Trigonal Cu5Pt7 from first principles

This crystal was derived from Ru5Co7 (P3m1; itself made from Co by substitution) by replacing Ru by Cu, then replacing Co by Pt.

VASP relaxed the cell in PBEsol, with PBE PAW potentials (Cu, Pt), a 500 eV cutoff, Gaussian smearing of 0.1 eV. A copy was also relaxed with the machine-learned potential PET-OMat-S and r2SCAN (GPAW).

Computing times, on virtual CPUs of a shared Intel Xeon server
Method | k-points | One run
PBEsol (VASP) | 14×14×1 | not given
r2SCAN (GPAW) | 14×14×1 | 4.1 min on 8 CPUs
PET-OMat-S | n/a | under 1 s on 1 CPU
One run is the wall time to compute the 12-atom cell from scratch, at fixed geometry with those k-points, plus any analysis of its bands, orbitals and charges, which differs between methods.

A machine-learned potential finds that this structure, once disturbed, distorts and gains at least 13 meV per atom. The density of states is a broadened average over interpolated bands, and can be 20% or more from the value at the Fermi level itself.

data_Cu5Pt7
_symmetry_space_group_name_H-M 'P3m1'
_symmetry_Int_Tables_number 156
_cell_length_a 2.692
_cell_length_b 2.692
_cell_length_c 26.306
_cell_angle_alpha 90
_cell_angle_beta 90
_cell_angle_gamma 120
loop_
_atom_site_label
_atom_site_fract_x
_atom_site_fract_y
_atom_site_fract_z
Pt1 0 0 0.0257
Pt2 0.3333 0.6667 0.1171
Pt3 0 0 0.2072
Pt4 0.3333 0.6667 0.2974
Pt5 0 0 0.3886
Pt6 0 0 0.5511
Pt7 0.3333 0.6667 0.7887
Cu1 0.3333 0.6667 0.4695
Cu2 0.3333 0.6667 0.6327
Cu3 0 0 0.7069
Cu4 0 0 0.8705
Cu5 0.3333 0.6667 0.9447

At 0 K, PET-OMat-S finds it unstable, with imaginary vibration at the zone centre (down to 31i cm⁻¹).

Property | Method and value
Formation energy (eV/atom) | PBEsol gives −0.037, PET-OMat-S gives −0.052, r2SCAN gives −0.051
Volume per atom (Å³) | PBEsol gives 13.76, PET-OMat-S gives 14.28, r2SCAN gives 14.07
Density of states within 0.4 eV of E_F (states/eV per atom) | PBEsol gives 0.81, r2SCAN gives 0.75

It has no band gap in PBEsol, and the states at the Fermi level are mainly Pt d.